Relaxed structures: As2O3

Sheets with different numbers of (001) layers were taken from layered As2O3, stacked as in the bulk. Each sheet stands free in vacuum, and its atoms and in-plane lattice relaxed.

As2O3 (P21), relaxed in HSE06+D3 (VASP):
{"group": "P2_1", "cell": {"a": 8.185, "b": 4.59, "c": 9.207, "beta": 100.4}, "sites": [["As", "2a", 0.0622, 0.534, 0.1187], ["As", "2a", 0.1299, 0.8776, 0.5562], ["As", "2a", 0.3698, 0.5407, 0.9467], ["As", "2a", 0.4286, 0.9447, 0.3812], ["O", "2a", 0.0161, 0.9039, 0.0662], ["O", "2a", 0.07, 0.2516, 0.5347], ["O", "2a", 0.2215, 0.8432, 0.3927], ["O", "2a", 0.2778, 0.5279, 0.1098], ["O", "2a", 0.4311, 0.9152, 0.9607], ["O", "2a", 0.4647, 0.1149, 0.5609]]}

As2O3 (P21), relaxed in rVV10 (our DFT code):
{"group": "P2_1", "cell": {"a": 8.238, "b": 4.572, "c": 8.954, "beta": 102.37}, "sites": [["As", "2a", 0.062, 0.5355, 0.1284], ["As", "2a", 0.135, 0.8774, 0.5601], ["As", "2a", 0.364, 0.5245, 0.9475], ["As", "2a", 0.4246, 0.9514, 0.3718], ["O", "2a", 0.019, 0.9182, 0.0736], ["O", "2a", 0.0765, 0.2634, 0.536], ["O", "2a", 0.2171, 0.8269, 0.3844], ["O", "2a", 0.2842, 0.518, 0.1246], ["O", "2a", 0.4248, 0.912, 0.9558], ["O", "2a", 0.4524, 0.1266, 0.5629]]}

As2O3 (P21), relaxed in r2SCAN+D3(BJ) (our DFT code):
{"group": "P2_1", "cell": {"a": 8.074, "b": 4.55, "c": 8.939, "beta": 101.6}, "sites": [["As", "2a", 0.0608, 0.5337, 0.1244], ["As", "2a", 0.1333, 0.8806, 0.5584], ["As", "2a", 0.3657, 0.5247, 0.9467], ["As", "2a", 0.4268, 0.9571, 0.3755], ["O", "2a", 0.0222, 0.9094, 0.0691], ["O", "2a", 0.0735, 0.2585, 0.5349], ["O", "2a", 0.219, 0.8402, 0.387], ["O", "2a", 0.2806, 0.5145, 0.1182], ["O", "2a", 0.4281, 0.9031, 0.9589], ["O", "2a", 0.4571, 0.1321, 0.5608]]}

As2O3 (P21), relaxed in r2SCAN+D3(BJ)-ATM (our DFT code):
{"group": "P2_1", "cell": {"a": 8.087, "b": 4.558, "c": 8.988, "beta": 101.56}, "sites": [["As", "2a", 0.0609, 0.5341, 0.1236], ["As", "2a", 0.1332, 0.8801, 0.5576], ["As", "2a", 0.3659, 0.526, 0.9472], ["As", "2a", 0.427, 0.9559, 0.3763], ["O", "2a", 0.0218, 0.9091, 0.0686], ["O", "2a", 0.0731, 0.2575, 0.535], ["O", "2a", 0.219, 0.8412, 0.3872], ["O", "2a", 0.2805, 0.516, 0.1176], ["O", "2a", 0.4284, 0.9038, 0.9591], ["O", "2a", 0.458, 0.1303, 0.5606]]}

A sheet of As2O3 (P21), 1 layer, relaxed in HSE06+D3 (VASP):
10
Lattice="4.6238 0 0 0 8.2352 0 0 0 15.2463" pbc="T T F"
As 2.429 0.357 6.564
O 2.4 2.122 6.685
O 4.13 0.046 7.034
As 0.227 5.07 7.105
O 1.949 4.631 7.303
O 4.261 3.604 7.944
As 2.539 3.165 8.141
O 1.818 8.189 8.213
O 0.088 6.113 8.562
As 0.117 7.878 8.682

A sheet of As2O3 (P21), 1 layer, relaxed in rVV10 (our DFT code):
10
Lattice="4.6421 0 0 0 8.2532 0 0 0 15.2463" pbc="T T F"
As 2.423 0.323 6.532
O 2.381 2.129 6.582
O 4.178 0.026 6.986
As 0.209 5.11 7.131
O 1.987 4.687 7.292
O 4.308 3.566 7.954
As 2.53 3.143 8.115
O 1.857 8.227 8.26
O 0.06 6.124 8.664
As 0.102 7.93 8.715

A sheet of As2O3 (P21), 1 layer, relaxed in r2SCAN+D3(BJ) (our DFT code):
10
Lattice="4.5978 0 0 0 8.0666 0 0 0 15.2463" pbc="T T F"
As 2.426 0.315 6.553
O 2.327 2.079 6.648
O 4.138 0.09 7.034
As 0.226 4.987 7.114
O 1.955 4.579 7.338
O 4.254 3.488 7.908
As 2.525 3.08 8.132
O 1.839 7.976 8.213
O 0.029 5.987 8.598
As 0.127 7.751 8.694

A sheet of As2O3 (P21), 1 layer, relaxed in r2SCAN+D3(BJ)-ATM (our DFT code):
10
Lattice="4.5987 0 0 0 8.0683 0 0 0 15.2463" pbc="T T F"
As 2.422 0.316 6.553
O 2.329 2.081 6.648
O 4.135 0.086 7.033
As 0.229 4.987 7.114
O 1.959 4.581 7.339
O 4.258 3.488 7.907
As 2.529 3.081 8.132
O 1.835 7.982 8.214
O 0.03 5.987 8.598
As 0.123 7.752 8.693

A sheet of As2O3 (P21), 2 layers, relaxed in HSE06+D3 (VASP):
20
Lattice="4.606 0.0092 0 0.0169 8.1955 0 0 0 19.6181" pbc="T T F"
As 2.441 0.4 6.391
O 2.427 2.164 6.562
O 4.135 0.054 6.847
As 0.202 5.075 7.065
O 1.925 4.642 7.265
O 4.229 3.63 7.937
O 1.852 8.157 8.03
As 2.511 3.15 8.062
O 0.082 6.152 8.501
As 0.148 7.927 8.526
As 2.08 5.405 11.049
O 1.628 7.121 11.129
As 4.05 1.912 11.586
O 0.548 4.65 11.565
O 1.162 1.437 11.742
O 3.468 0.423 12.393
As 1.769 8.169 12.592
O 2.85 5.394 12.686
O 3.92 2.913 13.082
As 4.379 4.621 13.189

A sheet of As2O3 (P21), 2 layers, relaxed in rVV10 (our DFT code):
20
Lattice="4.6031 0.0182 0 0.0326 8.2406 0 0 0 19.6181" pbc="T T F"
As 2.46 0.306 6.44
O 2.422 2.118 6.572
O 4.237 8.209 6.884
As 0.165 5.065 7.204
O 1.942 4.637 7.359
As 2.476 3.066 8.147
O 4.245 3.56 8.091
O 1.942 8.13 8.155
O 0.072 6.133 8.708
As 0.184 7.957 8.657
As 2.083 5.482 10.905
O 1.575 7.231 10.971
O 0.543 4.66 11.444
As 4.036 2.031 11.485
O 1.205 1.565 11.62
O 3.513 0.456 12.276
As 1.746 0.036 12.491
O 2.84 5.568 12.609
O 3.869 2.999 13.058
As 4.383 4.736 13.123

A sheet of As2O3 (P21), 2 layers, relaxed in r2SCAN+D3(BJ) (our DFT code):
20
Lattice="4.5722 0.0115 0 0.021 8.0783 0 0 0 19.6181" pbc="T T F"
As 2.43 0.332 6.459
O 2.362 2.099 6.63
O 4.135 0.042 6.919
As 0.156 4.979 7.19
O 1.883 4.558 7.396
O 4.169 3.523 8.058
O 1.873 7.952 8.107
As 2.446 3.039 8.162
O 0.028 6.045 8.64
As 0.16 7.821 8.618
As 2.101 5.351 10.942
O 1.589 7.053 11.018
As 4.029 1.945 11.482
O 0.596 4.558 11.482
O 1.182 1.487 11.647
O 3.472 0.429 12.264
As 1.751 0.011 12.494
O 2.88 5.413 12.58
O 3.867 2.909 13.007
As 4.383 4.602 13.103

A sheet of As2O3 (P21), 2 layers, relaxed in r2SCAN+D3(BJ)-ATM (our DFT code):
20
Lattice="4.5748 0.0121 0 0.0221 8.0895 0 0 0 19.6181" pbc="T T F"
As 2.422 0.334 6.459
O 2.354 2.101 6.628
O 4.127 0.043 6.918
As 0.146 4.986 7.186
O 1.874 4.562 7.389
O 4.161 3.53 8.053
O 1.865 7.965 8.105
As 2.439 3.045 8.157
O 0.022 6.052 8.635
As 0.152 7.829 8.616
As 2.115 5.361 10.947
O 1.6 7.062 11.023
As 4.038 1.949 11.485
O 0.613 4.562 11.487
O 1.188 1.487 11.647
O 3.48 0.433 12.267
As 1.759 0.012 12.496
O 2.898 5.424 12.583
O 3.879 2.915 13.009
As 4.398 4.607 13.106
